Relaxed structures: Co4PtNi

Films of Co4PtNi with (110) faces were cut to different thicknesses. Each has the bulk's composition, and bare surfaces. Indices refer to the conventional cell of the ordered crystal (Pmm2). The in-plane lattice was held at the bulk's, and all atoms relaxed.

The (110) surface of Co4PtNi (Pmm2), 4.1 Å film, spin-polarized, relaxed in PBEsol:
12
Lattice="7.6238 0 0 0 4.3205 0 0 0 15.06" pbc="T T F"
Pt 5.079 2.816 6.434
Ni 6.439 0.624 6.543
Co 1.274 0.63 6.592
Co 3.719 0.635 6.583
Co 0.052 2.792 6.594
Co 2.496 2.792 6.577
Co 0.052 1.318 8.466
Co 2.496 1.317 8.483
Co 1.274 3.479 8.468
Co 3.719 3.475 8.477
Ni 6.439 3.486 8.517
Pt 5.079 1.294 8.626

The (110) surface of Co4PtNi (Pmm2), 4.1 Å film, spin-polarized, relaxed in r2SCAN:
12
Lattice="7.7302 0 0 0 4.3398 0 0 0 15.06" pbc="T T F"
Pt 5.149 2.823 6.41
Co 3.81 0.637 6.569
Ni 6.521 0.613 6.553
Co 1.275 0.652 6.596
Co 0.029 2.811 6.602
Co 2.541 2.824 6.604
Co 0.029 1.317 8.458
Co 2.541 1.304 8.456
Co 1.275 3.477 8.464
Co 3.81 3.491 8.491
Ni 6.521 3.515 8.507
Pt 5.149 1.305 8.65

The (110) surface of Co4PtNi (Pmm2), 6.2 Å film, spin-polarized, relaxed in PBEsol:
18
Lattice="7.6238 0 0 0 4.3205 0 0 0 17.1199" pbc="T T F"
Pt 5.079 2.799 6.416
Ni 6.457 0.593 6.524
Co 1.267 0.588 6.62
Co 3.705 0.6 6.551
Co 0.056 2.756 6.6
Co 2.493 2.757 6.599
Co 0.075 1.3 8.56
Co 2.488 1.3 8.56
Pt 5.077 1.3 8.56
Co 1.28 3.46 8.56
Co 3.686 3.46 8.56
Ni 6.459 3.46 8.56
Co 1.267 2.011 10.499
Co 0.056 4.164 10.52
Co 2.493 4.163 10.521
Co 3.705 2 10.569
Ni 6.457 2.006 10.596
Pt 5.079 4.12 10.703

The (110) surface of Co4PtNi (Pmm2), 6.2 Å film, spin-polarized, relaxed in r2SCAN:
18
Lattice="7.7302 0 0 0 4.3398 0 0 0 17.1199" pbc="T T F"
Pt 5.155 2.827 6.395
Co 3.799 0.634 6.549
Ni 6.553 0.612 6.511
Co 1.269 0.64 6.615
Co 0.009 2.809 6.619
Co 2.535 2.814 6.587
Co 0.076 1.305 8.56
Co 2.526 1.305 8.56
Pt 5.157 1.305 8.56
Co 1.304 3.475 8.56
Co 3.734 3.475 8.56
Ni 6.54 3.475 8.56
Co 1.269 1.971 10.505
Co 0.009 4.142 10.501
Co 2.535 4.137 10.533
Co 3.799 1.977 10.571
Ni 6.553 1.999 10.609
Pt 5.155 4.124 10.724

The (110) surface of Co4PtNi (Pmm2), 8.2 Å film, spin-polarized, relaxed in PBEsol:
24
Lattice="7.6238 0 0 0 4.3205 0 0 0 19.1799" pbc="T T F"
Pt 5.078 2.786 6.397
Ni 6.468 0.577 6.532
Co 1.268 0.561 6.636
Co 3.679 0.583 6.551
Co 0.066 2.732 6.606
Co 2.484 2.733 6.597
Pt 5.076 1.299 8.546
Co 3.688 3.447 8.511
Co 0.074 1.283 8.552
Co 2.489 1.274 8.564
Co 1.28 3.428 8.564
Ni 6.47 3.442 8.554
Co 1.28 1.982 10.615
Ni 6.47 1.967 10.626
Co 0.074 4.126 10.627
Co 2.489 4.135 10.615
Pt 5.076 4.11 10.634
Co 3.688 1.962 10.669
Co 1.268 0.528 12.544
Co 3.679 0.505 12.629
Ni 6.468 0.512 12.648
Co 0.066 2.677 12.574
Co 2.484 2.677 12.583
Pt 5.078 2.624 12.783

The (110) surface of Co4PtNi (Pmm2), 8.2 Å film, spin-polarized, relaxed in r2SCAN:
24
Lattice="7.7302 0 0 0 4.3398 0 0 0 19.1799" pbc="T T F"
Pt 5.158 2.804 6.378
Co 3.744 0.593 6.532
Ni 6.562 0.576 6.524
Co 1.268 0.556 6.622
Co 2.53 2.745 6.575
Co 0.039 2.753 6.602
Co 0.083 1.3 8.542
Co 2.526 1.276 8.543
Pt 5.15 1.318 8.543
Co 1.299 3.431 8.546
Co 3.725 3.474 8.489
Ni 6.567 3.478 8.539
Co 1.299 2.002 10.633
Ni 6.567 1.955 10.641
Co 0.083 4.134 10.638
Pt 5.15 4.116 10.637
Co 2.526 4.157 10.637
Co 3.725 1.96 10.691
Co 1.268 0.537 12.558
Co 3.744 0.501 12.648
Co 0.039 2.681 12.578
Co 2.53 2.688 12.605
Ni 6.562 0.518 12.656
Pt 5.158 2.629 12.802
